Relaxed structures: Li2PbGeSe4

In Li2PbGeSe4, one Pb atom in 4 was replaced by Sn or Sb. All runs used one cell of 32 atoms, in which the atoms and the lattice relaxed.

Sn substituting for Pb in Li2PbGeSe4 (I-4), 1 in 4, relaxed in PBEsol (GPAW):
{"group": "I-4", "cell": {"a": 8.504, "c": 24.128}, "sites": [["Ge", "8g", 0.2497, 0.7502, 0.1249], ["Li", "4e", 0, 0, 0.2496], ["Li", "4f", 0, 0.5, 0.0002], ["Li", "8g", 0.2484, 0.249, 0.6245], ["Pb", "2a", 0, 0, 0], ["Pb", "2c", 0, 0.5, 0.25], ["Pb", "2d", 0, 0.5, 0.75], ["Se", "8g", 0.0186, 0.7775, 0.1793], ["Se", "8g", 0.0196, 0.2783, 0.9297], ["Se", "8g", 0.0207, 0.7786, 0.6798], ["Se", "8g", 0.0211, 0.274, 0.4309], ["Sn", "2b", 0, 0, 0.5]]}

Sb substituting for Pb in Li2PbGeSe4 (I-4), 1 in 4, relaxed in PBEsol (GPAW):
{"group": "I-4", "cell": {"a": 8.434, "c": 24.458}, "sites": [["Ge", "8g", 0.2473, 0.2526, 0.875], ["Li", "4e", 0, 0, 0.2471], ["Li", "4f", 0, 0.5, 0.5004], ["Li", "8g", 0.2441, 0.2517, 0.6241], ["Pb", "2a", 0, 0, 0], ["Pb", "2c", 0, 0.5, 0.25], ["Pb", "2d", 0, 0.5, 0.75], ["Sb", "2b", 0, 0, 0.5], ["Se", "8g", 0.0142, 0.7727, 0.1771], ["Se", "8g", 0.0159, 0.2788, 0.93], ["Se", "8g", 0.0168, 0.2652, 0.4326], ["Se", "8g", 0.0175, 0.7791, 0.6804]]}
